Relaxed structures: In6PAs2Sb3

In In6PAs2Sb3, one P atom in 4 was replaced by C, N or S. All runs used one cell of 48 atoms, in which the atoms and the lattice relaxed.

In6PAs2Sb3 (P3m1), relaxed in r2SCAN+rVV10:
{"group": "P3m1", "cell": {"a": 4.435, "c": 21.764}, "sites": [["As", "1a", 0, 0, 0.1272], ["As", "1b", "1/3", "2/3", 0.2855], ["In", "1a", 0, 0, 0.0064], ["In", "1a", 0, 0, 0.501], ["In", "1b", "1/3", "2/3", 0.1641], ["In", "1b", "1/3", "2/3", 0.6786], ["In", "1c", "2/3", "1/3", 0.3226], ["In", "1c", "2/3", "1/3", 0.8286], ["P", "1b", "1/3", "2/3", 0.7956], ["Sb", "1a", 0, 0, 0.6297], ["Sb", "1c", "2/3", "1/3", 0.4525], ["Sb", "1c", "2/3", "1/3", 0.9582]]}

C substituting for P in In6PAs2Sb3 (P3m1), 1 in 4, relaxed in r2SCAN:
{"group": "P3m1", "cell": {"a": 8.824, "c": 21.901}, "sites": [["As", "1a", 0, 0, 0.2856], ["As", "1c", "2/3", "1/3", 0.1232], ["As", "3d", 0.1667, 0.3333, 0.1269], ["As", "3d", 0.5001, 0.0002, 0.2851], ["C", "1a", 0, 0, 0.7941], ["In", "1a", 0, 0, 0.1645], ["In", "1a", 0, 0, 0.6932], ["In", "1b", "1/3", "2/3", 0.3238], ["In", "1b", "1/3", "2/3", 0.8245], ["In", "1c", "2/3", "1/3", 0.0014], ["In", "1c", "2/3", "1/3", 0.5036], ["In", "3d", 0.0035, 0.5018, 0.6811], ["In", "3d", 0.1657, 0.3313, 0.5036], ["In", "3d", 0.1665, 0.3329, 0.0067], ["In", "3d", 0.2922, 0.1461, 0.823], ["In", "3d", 0.3336, 0.1668, 0.3232], ["In", "3d", 0.5009, 0.0017, 0.1638], ["P", "3d", 0.501, 0.002, 0.7968], ["Sb", "1b", "1/3", "2/3", 0.4542], ["Sb", "1b", "1/3", "2/3", 0.9558], ["Sb", "1c", "2/3", "1/3", 0.6312], ["Sb", "3d", 0.1625, 0.3251, 0.6316], ["Sb", "3d", 0.3289, 0.1645, 0.9538], ["Sb", "3d", 0.334, 0.167, 0.4527]]}

C substituting for P in In6PAs2Sb3 (P3m1), 1 in 4, relaxed in PBEsol:
{"group": "P3m1", "cell": {"a": 8.774, "c": 21.797}, "sites": [["As", "1a", 0, 0, 0.2856], ["As", "1c", "2/3", "1/3", 0.1228], ["As", "3d", 0.1667, 0.3333, 0.1268], ["As", "3d", 0.5001, 0.0002, 0.2851], ["C", "1a", 0, 0, 0.7942], ["In", "1a", 0, 0, 0.1644], ["In", "1a", 0, 0, 0.6934], ["In", "1b", "1/3", "2/3", 0.3239], ["In", "1b", "1/3", "2/3", 0.8241], ["In", "1c", "2/3", "1/3", 0.0011], ["In", "1c", "2/3", "1/3", 0.5041], ["In", "3d", 0.0039, 0.5019, 0.6815], ["In", "3d", 0.1656, 0.3312, 0.5038], ["In", "3d", 0.1665, 0.3331, 0.0066], ["In", "3d", 0.292, 0.146, 0.8227], ["In", "3d", 0.3336, 0.1668, 0.3233], ["In", "3d", 0.501, 0.0019, 0.1637], ["P", "3d", 0.5014, 0.0029, 0.7973], ["Sb", "1b", "1/3", "2/3", 0.4542], ["Sb", "1b", "1/3", "2/3", 0.9553], ["Sb", "1c", "2/3", "1/3", 0.6315], ["Sb", "3d", 0.1623, 0.3246, 0.6316], ["Sb", "3d", 0.3287, 0.1643, 0.9534], ["Sb", "3d", 0.3341, 0.1671, 0.4527]]}

C substituting for P in In6PAs2Sb3 (P3m1), 1 in 4, relaxed in r2SCAN+rVV10:
{"group": "P3m1", "cell": {"a": 8.777, "c": 21.808}, "sites": [["As", "1a", 0, 0, 0.2856], ["As", "1c", "2/3", "1/3", 0.123], ["As", "3d", 0.1667, 0.3333, 0.127], ["As", "3d", 0.5001, 0.0002, 0.285], ["C", "1a", 0, 0, 0.7942], ["In", "1a", 0, 0, 0.1645], ["In", "1a", 0, 0, 0.6933], ["In", "1b", "1/3", "2/3", 0.3237], ["In", "1b", "1/3", "2/3", 0.8245], ["In", "1c", "2/3", "1/3", 0.0013], ["In", "1c", "2/3", "1/3", 0.5038], ["In", "3d", 0.0036, 0.5018, 0.6813], ["In", "3d", 0.1657, 0.3313, 0.5036], ["In", "3d", 0.1664, 0.3329, 0.0069], ["In", "3d", 0.2923, 0.1461, 0.8228], ["In", "3d", 0.3337, 0.1668, 0.3232], ["In", "3d", 0.501, 0.0019, 0.1637], ["P", "3d", 0.5014, 0.0027, 0.7972], ["Sb", "1b", "1/3", "2/3", 0.4539], ["Sb", "1b", "1/3", "2/3", 0.9557], ["Sb", "1c", "2/3", "1/3", 0.6312], ["Sb", "3d", 0.1625, 0.3249, 0.6315], ["Sb", "3d", 0.3288, 0.1644, 0.9536], ["Sb", "3d", 0.3341, 0.167, 0.4525]]}

N substituting for P in In6PAs2Sb3 (P3m1), 1 in 4, relaxed in r2SCAN:
{"group": "P3m1", "cell": {"a": 8.862, "c": 21.731}, "sites": [["As", "1a", 0, 0, 0.2858], ["As", "1c", "2/3", "1/3", 0.1207], ["As", "3d", 0.1666, 0.3332, 0.1271], ["As", "3d", 0.5002, 0.0003, 0.2853], ["In", "1a", 0, 0, 0.164], ["In", "1a", 0, 0, 0.6932], ["In", "1b", "1/3", "2/3", 0.3246], ["In", "1b", "1/3", "2/3", 0.8253], ["In", "1c", "2/3", "1/3", 0.5026], ["In", "1c", "2/3", "1/3", 0.9969], ["In", "3d", 0.0021, 0.501, 0.6793], ["In", "3d", 0.1648, 0.3296, 0.5038], ["In", "3d", 0.1676, 0.3353, 0.0061], ["In", "3d", 0.2963, 0.1482, 0.8243], ["In", "3d", 0.3335, 0.1667, 0.3233], ["In", "3d", 0.5013, 0.0026, 0.163], ["N", "1a", 0, 0, 0.7945], ["P", "3d", 0.5, 0, 0.7961], ["Sb", "1b", "1/3", "2/3", 0.4563], ["Sb", "1b", "1/3", "2/3", 0.9563], ["Sb", "1c", "2/3", "1/3", 0.6311], ["Sb", "3d", 0.1625, 0.325, 0.6335], ["Sb", "3d", 0.3251, 0.1625, 0.9546], ["Sb", "3d", 0.3337, 0.1669, 0.4533]]}

N substituting for P in In6PAs2Sb3 (P3m1), 1 in 4, relaxed in PBEsol:
{"group": "P3m1", "cell": {"a": 8.815, "c": 21.645}, "sites": [["As", "1a", 0, 0, 0.2856], ["As", "1c", "2/3", "1/3", 0.1207], ["As", "3d", 0.1667, 0.3335, 0.1272], ["As", "3d", 0.5002, 0.0003, 0.2853], ["In", "1a", 0, 0, 0.1638], ["In", "1a", 0, 0, 0.6935], ["In", "1b", "1/3", "2/3", 0.324], ["In", "1b", "1/3", "2/3", 0.8251], ["In", "1c", "2/3", "1/3", 0.503], ["In", "1c", "2/3", "1/3", 0.9969], ["In", "3d", 0.0023, 0.5012, 0.6801], ["In", "3d", 0.1647, 0.3294, 0.5038], ["In", "3d", 0.1677, 0.3355, 0.0064], ["In", "3d", 0.296, 0.148, 0.8241], ["In", "3d", 0.3333, 0.1666, 0.3227], ["In", "3d", 0.5014, 0.0028, 0.1629], ["N", "1a", 0, 0, 0.7947], ["P", "3d", 0.5003, 0.0006, 0.7968], ["Sb", "1b", "1/3", "2/3", 0.456], ["Sb", "1b", "1/3", "2/3", 0.9559], ["Sb", "1c", "2/3", "1/3", 0.6313], ["Sb", "3d", 0.1624, 0.3248, 0.6333], ["Sb", "3d", 0.3249, 0.1624, 0.9543], ["Sb", "3d", 0.334, 0.167, 0.4529]]}

N substituting for P in In6PAs2Sb3 (P3m1), 1 in 4, relaxed in r2SCAN+rVV10:
{"group": "P3m1", "cell": {"a": 8.817, "c": 21.63}, "sites": [["As", "1a", 0, 0, 0.2858], ["As", "1c", "2/3", "1/3", 0.1203], ["As", "3d", 0.1667, 0.3333, 0.1273], ["As", "3d", 0.5002, 0.0004, 0.2852], ["In", "1a", 0, 0, 0.164], ["In", "1a", 0, 0, 0.6932], ["In", "1b", "1/3", "2/3", 0.3245], ["In", "1b", "1/3", "2/3", 0.8253], ["In", "1c", "2/3", "1/3", 0.5027], ["In", "1c", "2/3", "1/3", 0.9964], ["In", "3d", 0.002, 0.501, 0.6795], ["In", "3d", 0.1648, 0.3295, 0.5039], ["In", "3d", 0.1677, 0.3354, 0.0063], ["In", "3d", 0.2959, 0.148, 0.8241], ["In", "3d", 0.3335, 0.1667, 0.3231], ["In", "3d", 0.5015, 0.003, 0.1629], ["N", "1a", 0, 0, 0.7947], ["P", "3d", 0.5004, 0.0007, 0.7965], ["Sb", "1b", "1/3", "2/3", 0.4562], ["Sb", "1b", "1/3", "2/3", 0.9562], ["Sb", "1c", "2/3", "1/3", 0.6311], ["Sb", "3d", 0.1624, 0.3249, 0.6334], ["Sb", "3d", 0.3247, 0.1623, 0.9544], ["Sb", "3d", 0.3337, 0.1669, 0.4532]]}

S substituting for P in In6PAs2Sb3 (P3m1), 1 in 4, relaxed in r2SCAN:
{"group": "P3m1", "cell": {"a": 8.963, "c": 21.768}, "sites": [["As", "1a", 0, 0, 0.2859], ["As", "1c", "2/3", "1/3", 0.1276], ["As", "3d", 0.1667, 0.3335, 0.1282], ["As", "3d", 0.5, 0.0001, 0.2862], ["In", "1a", 0, 0, 0.1638], ["In", "1a", 0, 0, 0.6762], ["In", "1b", "1/3", "2/3", 0.3221], ["In", "1b", "1/3", "2/3", 0.8286], ["In", "1c", "2/3", "1/3", 0.0062], ["In", "1c", "2/3", "1/3", 0.4984], ["In", "3d", 0.1662, 0.3324, 0.5002], ["In", "3d", 0.1677, 0.3355, 0.0073], ["In", "3d", 0.333, 0.1665, 0.3215], ["In", "3d", 0.3482, 0.1741, 0.8302], ["In", "3d", 0.5001, 0.0002, 0.1641], ["In", "3d", 0.5013, 0.0026, 0.677], ["P", "3d", 0.0002, 0.5001, 0.7947], ["S", "1a", 0, 0, 0.796], ["Sb", "1b", "1/3", "2/3", 0.4535], ["Sb", "1b", "1/3", "2/3", 0.9584], ["Sb", "1c", "2/3", "1/3", 0.6283], ["Sb", "3d", 0.1672, 0.3345, 0.6306], ["Sb", "3d", 0.3312, 0.1656, 0.9593], ["Sb", "3d", 0.3325, 0.1663, 0.4524]]}

S substituting for P in In6PAs2Sb3 (P3m1), 1 in 4, relaxed in PBEsol:
{"group": "P3m1", "cell": {"a": 8.918, "c": 21.651}, "sites": [["As", "1a", 0, 0, 0.286], ["As", "1c", "2/3", "1/3", 0.1274], ["As", "3d", 0.1668, 0.3335, 0.1284], ["As", "3d", 0.5001, 0.0001, 0.2864], ["In", "1a", 0, 0, 0.1638], ["In", "1a", 0, 0, 0.6766], ["In", "1b", "1/3", "2/3", 0.3222], ["In", "1b", "1/3", "2/3", 0.8283], ["In", "1c", "2/3", "1/3", 0.0057], ["In", "1c", "2/3", "1/3", 0.4984], ["In", "3d", 0.1662, 0.3324, 0.5003], ["In", "3d", 0.1679, 0.3357, 0.0073], ["In", "3d", 0.333, 0.1665, 0.3215], ["In", "3d", 0.3474, 0.1737, 0.8299], ["In", "3d", 0.5002, 0.0003, 0.164], ["In", "3d", 0.5013, 0.0027, 0.6771], ["P", "3d", 0.0005, 0.5003, 0.7948], ["S", "1a", 0, 0, 0.7963], ["Sb", "1b", "1/3", "2/3", 0.4535], ["Sb", "1b", "1/3", "2/3", 0.9582], ["Sb", "1c", "2/3", "1/3", 0.6282], ["Sb", "3d", 0.1673, 0.3345, 0.6306], ["Sb", "3d", 0.3308, 0.1654, 0.9592], ["Sb", "3d", 0.3324, 0.1662, 0.4523]]}

S substituting for P in In6PAs2Sb3 (P3m1), 1 in 4, relaxed in r2SCAN+rVV10:
{"group": "P3m1", "cell": {"a": 8.919, "c": 21.658}, "sites": [["As", "1a", 0, 0, 0.2858], ["As", "1c", "2/3", "1/3", 0.1277], ["As", "3d", 0.1668, 0.3336, 0.1284], ["As", "3d", 0.5, 0, 0.2863], ["In", "1a", 0, 0, 0.1637], ["In", "1a", 0, 0, 0.6765], ["In", "1b", "1/3", "2/3", 0.3221], ["In", "1b", "1/3", "2/3", 0.8283], ["In", "1c", "2/3", "1/3", 0.0061], ["In", "1c", "2/3", "1/3", 0.4982], ["In", "3d", 0.1662, 0.3324, 0.5002], ["In", "3d", 0.1679, 0.3357, 0.0074], ["In", "3d", 0.3329, 0.1665, 0.3213], ["In", "3d", 0.3478, 0.1739, 0.8301], ["In", "3d", 0.5001, 0.0002, 0.1641], ["In", "3d", 0.5014, 0.0028, 0.6771], ["P", "3d", 0.0003, 0.5002, 0.7949], ["S", "1a", 0, 0, 0.7964], ["Sb", "1b", "1/3", "2/3", 0.4535], ["Sb", "1b", "1/3", "2/3", 0.9582], ["Sb", "1c", "2/3", "1/3", 0.628], ["Sb", "3d", 0.1672, 0.3344, 0.6306], ["Sb", "3d", 0.331, 0.1655, 0.9593], ["Sb", "3d", 0.3324, 0.1662, 0.4522]]}

S substituting for P in In6PAs2Sb3 (P3m1), 1 in 4, relaxed in HSE06:
{"group": "P3m1", "cell": {"a": 8.949, "c": 21.774}, "sites": [["As", "1a", 0, 0, 0.2862], ["As", "1c", "2/3", "1/3", 0.127], ["As", "3d", 0.0001, 0.5001, 0.2863], ["As", "3d", 0.1667, 0.3334, 0.1276], ["In", "1a", 0, 0, 0.1641], ["In", "1a", 0, 0, 0.6755], ["In", "1b", "1/3", "2/3", 0.323], ["In", "1b", "1/3", "2/3", 0.8291], ["In", "1c", "2/3", "1/3", 0.0054], ["In", "1c", "2/3", "1/3", 0.4997], ["In", "3d", 0.1664, 0.3327, 0.5007], ["In", "3d", 0.167, 0.3339, 0.0064], ["In", "3d", 0.3333, 0.1666, 0.3225], ["In", "3d", 0.3441, 0.172, 0.8285], ["In", "3d", 0.5002, 0.0003, 0.1641], ["In", "3d", 0.5009, 0.0018, 0.6778], ["P", "3d", 0.0016, 0.5008, 0.7951], ["S", "1a", 0, 0, 0.7946], ["Sb", "1b", "1/3", "2/3", 0.4539], ["Sb", "1b", "1/3", "2/3", 0.9588], ["Sb", "1c", "2/3", "1/3", 0.6294], ["Sb", "3d", 0.1675, 0.335, 0.6307], ["Sb", "3d", 0.3319, 0.1659, 0.9583], ["Sb", "3d", 0.3329, 0.1665, 0.4531]]}
